Orthorhombic TaV2C3 from first principles

TaV2C3 was built from TaC (Fm-3m) by replacing 66.7% of the Ta by V in an ordered pattern.

Structure relaxed by PBE in the program VASP. Relaxed separately: the machine-learned potential PET-MAD-S 1.6.

Computing times, on virtual CPUs of a shared server
Method | k-points | One run
PBE (VASP) | 13×13×13 | 3.5 min on 2 CPUs
rSCAN (VASP) | 13×13×13 | 4.1 min on 4 CPUs
PET-MAD-S 1.6 | n/a | under 1 s on 1 CPU
One run is the wall time to compute the 6-atom cell from scratch, at fixed geometry with those k-points, plus any analysis of its bands, orbitals and charges, which differs between methods.

The formation energy's elemental references include diamond-cubic C. The plasma energy is the unscreened one, from the bands' slopes on the Fermi surface, which was sampled on a fine grid of its own, and not on the k-mesh. It is not the plasmon's energy, which is shifted by transitions between bands. Among metals that have been measured, Drude fits to optical data mostly come within 10% of such values for simple and noble metals. They are up to about 40% lower for transition metals and their compounds, and lower still for strongly correlated ones. The mean over directions is a root mean square. Spin-orbit coupling can matter with Ta: in tests on metals with 5d elements, it lowered the plasma energy by 5% typically and 17% at most. The product ρλ of resistivity and mean free path follows from the Fermi surface alone, which was sampled on a fine grid of its own, and not on the k-mesh. It assumes one mean free path λ for all electrons, and gives neither ρ nor λ by itself. The smaller it is, the less resistivity a thin film's or wire's surfaces add. As a guide to real films it is rough: among metals that have been measured, fits to resistivity against thickness match it for some, and are larger for most, at times tenfold. The mean over directions is a harmonic one. Spin-orbit coupling can matter with Ta: in tests on W and Pt, it raised ρλ by 10 to 25%.

Method | Formation energy (eV/atom) | Volume per atom (Å³) | Drude plasma energy (mean over directions), in eV | Resistivity times mean free path, ρλ (mean over directions), in 10⁻¹⁶ Ω m²
PBE | −0.508 | 9.84 | 5.65 | 7.57
PET-MAD-S 1.6 | −0.623 | 9.72 | n/a | n/a

It has no band gap in PBE, and the states at the Fermi level are mainly V d.

At 0 K, PET-MAD-S 1.6 finds no imaginary vibration in a supercell of 48 atoms. Its PBE energy of mixing from TaC and VC in the Fm-3m structure is +39 meV/atom.

{"space_group": "Immm (No. 71)", "abc_angstrom": [3.031, 4.299, 9.066], "angles": [90, 90, 90], "sites": [["C", "4j", 0.5, 0, 0.1733], ["C", "2d", 0, 0.5, 0], ["V", "4i", 0, 0, 0.3316], ["Ta", "2a", 0, 0, 0]]}